Relaxed structures: BaSc2ZrO6

In BaSc2ZrO6, every Ba atom was replaced by Ca, Sr or Pb. Each began in the structure of BaSc2ZrO6, and the atoms and the lattice relaxed within its symmetry.

BaSc2ZrO6 (R32), unstable to distortion according to a learned potential, relaxed in PBEsol (VASP):
{"group": "R32", "cell": {"a": 5.683, "c": 14.03}, "sites": [["Ba", "3a", 0, 0, 0], ["O", "9d", 0, 0.4474, 0], ["O", "9e", 0, 0.6479, 0.5], ["Sc", "6c", 0, 0, 0.2531], ["Zr", "3b", 0, 0, 0.5]]}
